Relaxed structures: BaSr2Au6

The outermost plane of Au on both faces of a (10-10) film of BaSr2Au6 was replaced by Cu, Ag or Pt. The film has 9 atoms in its cell. They relaxed, at the in-plane lattice that an earlier step gave it.

A (10-10) film of BaSr2Au6, about 7 Å thick ({11-20} on the underlying hexagonal axes), relaxed in PBEsol (Quantum ESPRESSO):
9
Lattice="8.2214 0 0 0 3.8957 0 0 0 17.7728" pbc="T T F"
Au 2.739 1.948 6.514
Au 5.483 1.948 6.514
Sr 0 0 6.774
Ba 4.111 0 8.886
Au 1.353 1.948 8.886
Au 6.869 1.948 8.886
Sr 0 0 10.998
Au 2.739 1.948 11.258
Au 5.483 1.948 11.258

A (10-10) film of BaSr2Au6, about 7 Å thick ({11-20} on the underlying hexagonal axes), relaxed in r2SCAN (VASP):
9
Lattice="8.2214 0 0 0 3.8957 0 0 0 17.7728" pbc="T T F"
Au 2.718 1.948 6.438
Au 5.503 1.948 6.438
Sr 0 0 6.72
Ba 4.111 0 8.886
Au 1.36 1.948 8.886
Au 6.862 1.948 8.886
Sr 0 0 11.053
Au 2.718 1.948 11.334
Au 5.503 1.948 11.334

A (10-10) film of BaSr2Au6, about 7 Å thick ({11-20} on the underlying hexagonal axes), with Cu for the outermost Au, relaxed in PBEsol (Quantum ESPRESSO):
9
Lattice="8.2214 0 0 0 3.8957 0 0 0 17.7477" pbc="T T F"
Cu 2.88 1.948 6.73
Cu 5.341 1.948 6.73
Sr 0 0 6.855
Ba 4.111 0 8.874
Au 1.418 1.948 8.874
Au 6.803 1.948 8.874
Sr 0 0 10.893
Cu 2.88 1.948 11.018
Cu 5.341 1.948 11.018

A (10-10) film of BaSr2Au6, about 7 Å thick ({11-20} on the underlying hexagonal axes), with Cu for the outermost Au, relaxed in r2SCAN (VASP):
9
Lattice="8.2214 0 0 0 3.8957 0 0 0 17.7477" pbc="T T F"
Cu 2.874 1.948 6.678
Cu 5.347 1.948 6.678
Sr 0 0 6.809
Ba 4.111 0 8.874
Au 1.434 1.948 8.874
Au 6.788 1.948 8.874
Sr 0 0 10.939
Cu 2.874 1.948 11.069
Cu 5.347 1.948 11.069

A (10-10) film of BaSr2Au6, about 7 Å thick ({11-20} on the underlying hexagonal axes), with Ag for the outermost Au, relaxed in PBEsol (Quantum ESPRESSO):
9
Lattice="8.2214 0 0 0 3.8957 0 0 0 17.7477" pbc="T T F"
Ag 2.739 1.948 6.43
Ag 5.483 1.948 6.43
Sr 0 0 6.808
Ba 4.111 0 8.874
Au 1.393 1.948 8.874
Au 6.829 1.948 8.874
Sr 0 0 10.94
Ag 2.739 1.948 11.318
Ag 5.483 1.948 11.318

A (10-10) film of BaSr2Au6, about 7 Å thick ({11-20} on the underlying hexagonal axes), with Ag for the outermost Au, relaxed in r2SCAN (VASP):
9
Lattice="8.2214 0 0 0 3.8957 0 0 0 17.7477" pbc="T T F"
Ag 2.729 1.948 6.351
Ag 5.492 1.948 6.351
Sr 0 0 6.758
Ba 4.111 0 8.874
Au 1.407 1.948 8.874
Au 6.814 1.948 8.874
Sr 0 0 10.99
Ag 2.729 1.948 11.397
Ag 5.492 1.948 11.397

A (10-10) film of BaSr2Au6, about 7 Å thick ({11-20} on the underlying hexagonal axes), with Pt for the outermost Au, relaxed in PBEsol (Quantum ESPRESSO):
9
Lattice="8.2214 0 0 0 3.8957 0 0 0 17.7477" pbc="T T F"
Sr 0 0 6.648
Pt 2.76 1.948 6.715
Pt 5.461 1.948 6.715
Ba 4.111 0 8.874
Au 1.322 1.948 8.874
Au 6.899 1.948 8.874
Pt 2.76 1.948 11.032
Pt 5.461 1.948 11.032
Sr 0 0 11.1

A (10-10) film of BaSr2Au6, about 7 Å thick ({11-20} on the underlying hexagonal axes), with Pt for the outermost Au, relaxed in r2SCAN (VASP):
9
Lattice="8.2214 0 0 0 3.8957 0 0 0 17.7477" pbc="T T F"
Sr 0 0 6.592
Pt 2.734 1.948 6.667
Pt 5.487 1.948 6.667
Ba 4.111 0 8.874
Au 1.335 1.948 8.874
Au 6.886 1.948 8.874
Pt 2.734 1.948 11.081
Pt 5.487 1.948 11.081
Sr 0 0 11.156
